Cubic Mg4Hf4CuAg3Zn4 from first principles

Mg4Hf4CuAg3Zn4 was modelled from MgHfCuZn (F-43m) by replacing 75% of the Cu by Ag in an ordered pattern.

VASP relaxed the cell in r2SCAN, with PBE PAW potentials (Mg, Cu, Zn, Ag, Hf_pv), a 500 eV cutoff, Gaussian smearing of 0.1 eV. A copy was also relaxed with the machine-learned potential PET-OMat-S.

Computing times, on virtual CPUs of a shared Intel Xeon server
Method | k-points | One run
r2SCAN (VASP) | 5×5×5 | not given
r2SCAN (GPAW) | 5×5×5 | 18 min on 8 CPUs
PET-OMat-S | n/a | under 1 s on 1 CPU
One run is the wall time to compute the 16-atom cell from scratch, at fixed geometry with those k-points, plus any analysis of its bands, orbitals and charges, which differs between methods.

In a related crystal, the density of states within 0.4 eV of E_F still moved on a denser k-mesh. The density of states is a broadened average over interpolated bands, and can be 20% or more from the value at the Fermi level itself.

{"space_group": "P-43m (No. 215)", "abc_angstrom": [6.533, 6.533, 6.533], "angles": [90, 90, 90], "sites": [["Mg", "4e", 0.251, 0.251, 0.251], ["Ag", "3d", 0, 0, 0.5], ["Cu", "1b", 0.5, 0.5, 0.5], ["Zn", "3c", 0, 0.5, 0.5], ["Zn", "1a", 0, 0, 0], ["Hf", "4e", 0.2587, 0.2587, 0.7413]]}

Method | Formation energy (eV/atom) | Volume per atom (Å³) | Bulk modulus (GPa) | Density of states within 0.4 eV of E_F (states/eV per atom)
r2SCAN | −0.126 | 17.43 | n/a | 0.36
PET-OMat-S | −0.135 | 17.86 | 90 | n/a

It has no band gap in r2SCAN.

At 0 K, PET-OMat-S finds no imaginary vibration at the zone centre.